Crystal record: FeCo3PtNi3 (Pmm2)

The starting structure is that of Ni3Fe (Pm-3m), with 1/2 of the Ni replaced by Co and 1/2 of the Fe replaced by Pt in one ordered arrangement.

Method
The geometry is from PBEsol (VASP, 450 eV cutoff) under symmetry constraints. Single-point runs followed with r2SCAN (VASP) and all-electron LDA (FLEUR). Values from the machine-learned potential MACE-MPA-0 follow a separate relaxation.

Computing times, on virtual CPUs of a shared server
Method | k-points | One run
PBEsol (VASP) | 10×7×7 | not given
LDA (FLEUR) | 10×7×7 | 19 min on 8 CPUs
r2SCAN (VASP) | 10×7×7 | not given
MACE-MPA-0 | n/a | under 1 s on 1 CPU
One run is the wall time to compute the 8-atom cell from scratch, at fixed geometry with those k-points, plus any analysis of its bands, orbitals and charges, which differs between methods.

The density of states is a broadened average over interpolated bands, and can be 20% or more from the value at the Fermi level itself. The spins were started parallel, and another order may lie lower.

Properties
Property | Method and value
Formation energy (eV/atom) | PBEsol gives −0.032, MACE-MPA-0 gives −0.038
Bulk modulus (GPa) | MACE-MPA-0 gives 197
Density of states within 0.4 eV of E_F (states/eV per atom) | PBEsol gives 1.14, r2SCAN gives 0.89, LDA gives 1.24

Stability
At 0 K, MACE-MPA-0 finds no imaginary vibration in a supercell of 64 atoms.

Structure
data_FeCo3PtNi3
_symmetry_space_group_name_H-M 'Pmm2'
_symmetry_Int_Tables_number 25
_cell_length_a 3.543
_cell_length_b 5.032
_cell_length_c 5.001
_cell_angle_alpha 90
_cell_angle_beta 90
_cell_angle_gamma 90
loop_
_atom_site_label
_atom_site_fract_x
_atom_site_fract_y
_atom_site_fract_z
Fe1 0 0 0.0023
Co1 0.5 0.2405 0.7527
Co2 0 0 0.5085
Ni1 0.5 0.2419 0.2417
Ni2 0 0.5 0.9988
Pt1 0 0.5 0.5017